Relaxed structures: HfTe2

In HfTe2, every Hf atom was replaced by Ti, V, Zr or Sn. Each began in the structure of HfTe2, and the atoms and the lattice relaxed within its symmetry.

HfTe2 (Pa-3), unstable to distortion according to a learned potential, relaxed in r2SCAN (VASP):
{"group": "Pa-3", "cell": {"a": 7.096}, "sites": [["Hf", "4a", 0, 0, 0], ["Te", "8c", 0.1464, 0.6464, 0.8536]]}

HfTe2 (Pa-3), unstable to distortion according to a learned potential, relaxed in PBEsol (VASP):
{"group": "Pa-3", "cell": {"a": 7.01}, "sites": [["Hf", "4a", 0, 0, 0], ["Te", "8c", 0.1435, 0.6435, 0.8565]]}

HfTe2 (Pa-3), unstable to distortion according to a learned potential, relaxed in rSCAN (VASP):
{"group": "Pa-3", "cell": {"a": 7.096}, "sites": [["Hf", "4a", 0, 0, 0], ["Te", "8c", 0.1464, 0.6464, 0.8536]]}

TiTe2 (Pa-3), spin-polarized, unstable to distortion according to a learned potential, relaxed in r2SCAN (VASP):
{"group": "Pa-3", "cell": {"a": 6.927}, "sites": [["Te", "8c", 0.1198, 0.6198, 0.8802], ["Ti", "4a", 0, 0, 0]]}

TiTe2 (Pa-3), spin-polarized, unstable to distortion according to a learned potential, relaxed in PBEsol (VASP):
{"group": "Pa-3", "cell": {"a": 6.747}, "sites": [["Te", "8c", 0.1376, 0.6376, 0.8624], ["Ti", "4a", 0, 0, 0]]}

VTe2 (Pa-3), spin-polarized, relaxed in r2SCAN (VASP):
{"group": "Pa-3", "cell": {"a": 6.791}, "sites": [["Te", "8c", 0.1195, 0.6195, 0.8805], ["V", "4a", 0, 0, 0]]}

VTe2 (Pa-3), spin-polarized, relaxed in PBEsol (VASP):
{"group": "Pa-3", "cell": {"a": 6.636}, "sites": [["Te", "8c", 0.1242, 0.6242, 0.8758], ["V", "4a", 0, 0, 0]]}

ZrTe2 (Pa-3), unstable to distortion according to a learned potential, relaxed in r2SCAN (VASP):
{"group": "Pa-3", "cell": {"a": 7.162}, "sites": [["Te", "8c", 0.1444, 0.6444, 0.8556], ["Zr", "4a", 0, 0, 0]]}

ZrTe2 (Pa-3), unstable to distortion according to a learned potential, relaxed in PBEsol (VASP):
{"group": "Pa-3", "cell": {"a": 7.059}, "sites": [["Te", "8c", 0.1411, 0.6411, 0.8589], ["Zr", "4a", 0, 0, 0]]}

SnTe2 (Pa-3), relaxed in rSCAN (VASP):
{"group": "Pa-3", "cell": {"a": 7.607}, "sites": [["Sn", "4a", 0, 0, 0], ["Te", "8c", 0.1054, 0.6054, 0.8946]]}

TiTe2 (Pa-3), held on the lattice of HfTe2, spin-polarized, relaxed in r2SCAN (VASP):
{"group": "Pa-3", "cell": {"a": 7.095}, "sites": [["Te", "8c", 0.1175, 0.6175, 0.8825], ["Ti", "4a", 0, 0, 0]]}

TiTe2 (Pa-3), held on the lattice of HfTe2, spin-polarized, relaxed in PBEsol (VASP):
{"group": "Pa-3", "cell": {"a": 7.009}, "sites": [["Te", "8c", 0.1386, 0.6386, 0.8614], ["Ti", "4a", 0, 0, 0]]}
